Tetragonal FeNi2W from first principles

This crystal was modelled from Fe (Fm-3m) by replacing 25% of the Fe by W in an ordered pattern, then replacing 66.7% of the Fe by Ni in an ordered pattern.

Structure relaxed by r2SCAN in our DFT code. Also run on that structure: the hybrid HSE06 (our DFT code). Relaxed separately: PBEsol (our DFT code) and the machine-learned potential PET-OMat-S.

Computing times, on virtual CPUs of a shared Intel Xeon server
Method | k-points | One run
r2SCAN (our DFT code) | 10×10×10 | 60 s on 4 CPUs
r2SCAN (GPAW) | 10×10×10 | not given
PBEsol (our DFT code) | 10×10×10 | 26 s on 4 CPUs
r2SCAN+rVV10 (our DFT code) | 10×10×10 | 2.3 min on 1 CPU
HSE06 (our DFT code) | 10×10×10 | 4.1 min on 16 CPUs
HSE12s (our DFT code) | 10×10×10 | 4.5 min on 16 CPUs
PET-OMat-S | n/a | under 1 s on 1 CPU
One run is the wall time to compute the 4-atom cell from scratch, at fixed geometry with those k-points, plus any analysis of its bands, orbitals and charges, which differs between methods.

The properties listed below are for a state with no moment on Fe or Ni. HSE06 tends to make a metal's bands too wide and its moments too large, so a GGA is often nearer to measurement. The density of states is a broadened average over interpolated bands, and can be 20% or more from the value at the Fermi level itself. The k-mesh alone can make changes of about 3% in the density of states, so its trend here is hardly resolved.

data_FeNi2W
_symmetry_space_group_name_H-M 'P4/mmm'
_symmetry_Int_Tables_number 123
_cell_length_a 3.499
_cell_length_b 3.499
_cell_length_c 3.758
_cell_angle_alpha 90
_cell_angle_beta 90
_cell_angle_gamma 90
loop_
_atom_site_label
_atom_site_fract_x
_atom_site_fract_y
_atom_site_fract_z
W1 0 0 0
Ni1 0 0.5 0.5
Fe1 0.5 0.5 0

At 0 K, PBEsol finds no imaginary vibration at the zone centre. In r2SCAN it is unstable against its elements.

Property | Method and value
Formation energy (eV/atom) | r2SCAN gives 0.164, PBEsol gives −0.056, PET-OMat-S gives 0.004
Bulk modulus (GPa) | PET-OMat-S gives 233
Density of states within 0.4 eV of E_F (states/eV per atom) | r2SCAN gives 0.74, PBEsol gives 0.76, HSE06 gives 0.49